Crystal record: MgTi4N5 (Immm)

The starting structure is a calculated one from the Alexandria database (agm006126597).

Method
r2SCAN: meta-GGA DFT (our DFT code), gave the structure
HSE06: hybrid DFT (our DFT code), relaxed for itself
PBEsol: plane-wave DFT (our DFT code), relaxed for itself
PET-MAD-S 1.6: machine-learned potential, relaxed for itself

Computing times, on virtual CPUs of a shared AMD EPYC server
Method | k-points | One run
r2SCAN (our DFT code) | 10×10×10 | 73 s on 1 CPU
PBEsol (our DFT code) | 10×10×10 | 65 s on 1 CPU
MS-PBEl (VASP) | 10×10×10 | not given
r2SCAN+SOC (our DFT code) | 10×10×10 | 2.1 min on 2 CPUs
HISS (our DFT code) | 10×10×10 | 78 s on 12 CPUs
HSE06 (our DFT code) | 10×10×10 | 80 s on 12 CPUs
PET-MAD-S 1.6 | n/a | under 1 s on 1 CPU
One run is the wall time to compute the 10-atom cell from scratch, at fixed geometry with those k-points, plus any analysis of its bands, orbitals and charges, which differs between methods.

HSE06 tends to make a metal's bands too wide and its moments too large, so a GGA is often nearer to measurement. The density of states is a broadened average over interpolated bands, and can be 20% or more from the value at the Fermi level itself.

Structure
{"space_group": "Immm (No. 71)", "abc_angstrom": [3.001, 4.225, 15.014], "angles": [90, 90, 90], "sites": [["N", "2d", 0, 0.5, 0], ["N", "4j", 0.5, 0, 0.1036], ["N", "4j", 0, 0.5, 0.1992], ["Mg", "2a", 0, 0, 0], ["Ti", "4i", 0, 0, 0.2014], ["Ti", "4i", 0, 0, 0.4005]]}

Properties
Property | r2SCAN | HSE06 | PBEsol | PET-MAD-S 1.6
Formation energy (eV/atom) | −1.807 | −1.690 | −1.748 | −1.847
Volume per atom (Å³) | 9.52 | 9.37 | 9.36 | 9.57
Bulk modulus (GPa) | 268 | n/a | 269 | 249
Density of states at E_F (states/eV per atom) | 0.31 | 0.24 | 0.31 | n/a
Shear modulus (GPa) | 202 | n/a | 200 | 178
Debye temperature from elasticity (K) | 987 | n/a | 979 | 928
Highest phonon at Γ (cm⁻¹) | n/a | n/a | 618 | 596

It has no band gap in r2SCAN, and the states at the Fermi level are mainly Ti d. It has none in HISS or HSE06 either.

Stability
At 0 K, PBEsol finds no imaginary vibration at the zone centre.